Relaxed structures: SbVCl4I4

Shear strain was applied to SbVCl4I4 between [100] and [001]. The strain is the decrease of the right angle between them, in hundredths of a radian. Indices refer to the conventional cell of the ordered crystal (Pmmm). Only the atoms relaxed in the strained cells.

SbVCl4I4 (Pmmm), +1.5% shear strain between [100] and [001], spin-polarized, relaxed in PBE+D3(BJ) (VASP):
{"group": "P2/m", "cell": {"a": 3.96, "b": 8.111, "c": 9.411, "beta": 90.86}, "sites": [["Cl", "2j", 0.5, 0.2751, 0], ["Cl", "2l", 0.5, 0.1935, 0.5], ["I", "2m", 0.0063, 0, 0.2023], ["I", "2n", 0.007, 0.5, 0.7352], ["Sb", "1h", 0.5, 0.5, 0.5], ["V", "1d", 0.5, 0, 0]]}

SbVCl4I4 (Pmmm), +3% shear strain between [100] and [001], spin-polarized, relaxed in PBE+D3(BJ) (VASP):
{"group": "P2/m", "cell": {"a": 3.96, "b": 8.111, "c": 9.411, "beta": 91.72}, "sites": [["Cl", "2j", 0.5, 0.2751, 0], ["Cl", "2l", 0.5, 0.1935, 0.5], ["I", "2m", 0.0125, 0, 0.2023], ["I", "2n", 0.014, 0.5, 0.7352], ["Sb", "1h", 0.5, 0.5, 0.5], ["V", "1d", 0.5, 0, 0]]}

SbVCl4I4 (Pmmm), +4.5% shear strain between [100] and [001], spin-polarized, relaxed in PBE+D3(BJ) (VASP):
{"group": "P2/m", "cell": {"a": 3.96, "b": 8.111, "c": 9.413, "beta": 92.58}, "sites": [["Cl", "2j", 0.5, 0.2751, 0], ["Cl", "2l", 0.5, 0.1936, 0.5], ["I", "2m", 0.0188, 0, 0.2022], ["I", "2n", 0.021, 0.5, 0.7352], ["Sb", "1h", 0.5, 0.5, 0.5], ["V", "1d", 0.5, 0, 0]]}
